Relaxed structures: VTa2NbC4

In VTa2NbC4, every V atom was replaced by Mo or Hf. Each began in the structure of VTa2NbC4, and the atoms and the lattice relaxed within its symmetry.

VTa2NbC4 (Pmmm), relaxed in SG4 (VASP):
{"group": "Pmmm", "cell": {"a": 3.096, "b": 4.384, "c": 6.177}, "sites": [["C", "1e", 0, 0.5, 0], ["C", "1g", 0, 0.5, 0.5], ["C", "2s", 0.5, 0, 0.2602], ["Nb", "1a", 0, 0, 0], ["Ta", "2t", 0.5, 0.5, 0.2546], ["V", "1c", 0, 0, 0.5]]}

VTa2NbC4 (Pmmm), relaxed in r2SCAN (our DFT code):
{"group": "Pmmm", "cell": {"a": 3.114, "b": 4.413, "c": 6.217}, "sites": [["C", "1e", 0, 0.5, 0], ["C", "1g", 0, 0.5, 0.5], ["C", "2s", 0.5, 0, 0.2598], ["Nb", "1a", 0, 0, 0], ["Ta", "2t", 0.5, 0.5, 0.2557], ["V", "1c", 0, 0, 0.5]]}

MoTa2NbC4 (Pmmm), unstable to distortion according to a learned potential, relaxed in SG4 (VASP):
{"group": "Pmmm", "cell": {"a": 3.118, "b": 4.42, "c": 6.239}, "sites": [["C", "1e", 0, 0.5, 0], ["C", "1g", 0, 0.5, 0.5], ["C", "2s", 0.5, 0, 0.2518], ["Mo", "1c", 0, 0, 0.5], ["Nb", "1a", 0, 0, 0], ["Ta", "2t", 0.5, 0.5, 0.2516]]}

MoTa2NbC4 (Pmmm), unstable to distortion according to a learned potential, relaxed in r2SCAN (our DFT code):
{"group": "Pmmm", "cell": {"a": 3.138, "b": 4.45, "c": 6.278}, "sites": [["C", "1e", 0, 0.5, 0], ["C", "1g", 0, 0.5, 0.5], ["C", "2s", 0.5, 0, 0.2509], ["Mo", "1c", 0, 0, 0.5], ["Nb", "1a", 0, 0, 0], ["Ta", "2t", 0.5, 0.5, 0.2527]]}

HfTa2NbC4 (Pmmm), relaxed in SG4 (VASP):
{"group": "Pmmm", "cell": {"a": 3.167, "b": 4.469, "c": 6.34}, "sites": [["C", "1e", 0, 0.5, 0], ["C", "1g", 0, 0.5, 0.5], ["C", "2s", 0.5, 0, 0.2469], ["Hf", "1c", 0, 0, 0.5], ["Nb", "1a", 0, 0, 0], ["Ta", "2t", 0.5, 0.5, 0.2463]]}

HfTa2NbC4 (Pmmm), relaxed in r2SCAN (our DFT code):
{"group": "Pmmm", "cell": {"a": 3.189, "b": 4.496, "c": 6.382}, "sites": [["C", "1e", 0, 0.5, 0], ["C", "1g", 0, 0.5, 0.5], ["C", "2s", 0.5, 0, 0.2477], ["Hf", "1c", 0, 0, 0.5], ["Nb", "1a", 0, 0, 0], ["Ta", "2t", 0.5, 0.5, 0.2453]]}

HfTa2NbC4 (Pmmm), held on the lattice of VTa2NbC4, relaxed in PBEsol (our DFT code):
{"group": "Pmmm", "cell": {"a": 3.097, "b": 4.385, "c": 6.179}, "sites": [["C", "1e", 0, 0.5, 0], ["C", "1g", 0, 0.5, 0.5], ["C", "2s", 0.5, 0, 0.2471], ["Hf", "1c", 0, 0, 0.5], ["Nb", "1a", 0, 0, 0], ["Ta", "2t", 0.5, 0.5, 0.2475]]}

HfTa2NbC4 (Pmmm), held on the lattice of VTa2NbC4, relaxed in SG4 (VASP):
{"group": "Pmmm", "cell": {"a": 3.096, "b": 4.384, "c": 6.177}, "sites": [["C", "1e", 0, 0.5, 0], ["C", "1g", 0, 0.5, 0.5], ["C", "2s", 0.5, 0, 0.2469], ["Hf", "1c", 0, 0, 0.5], ["Nb", "1a", 0, 0, 0], ["Ta", "2t", 0.5, 0.5, 0.2475]]}

HfTa2NbC4 (Pmmm), held on the lattice of VTa2NbC4, relaxed in r2SCAN (our DFT code):
{"group": "Pmmm", "cell": {"a": 3.115, "b": 4.413, "c": 6.217}, "sites": [["C", "1e", 0, 0.5, 0], ["C", "1g", 0, 0.5, 0.5], ["C", "2s", 0.5, 0, 0.2476], ["Hf", "1c", 0, 0, 0.5], ["Nb", "1a", 0, 0, 0], ["Ta", "2t", 0.5, 0.5, 0.2468]]}
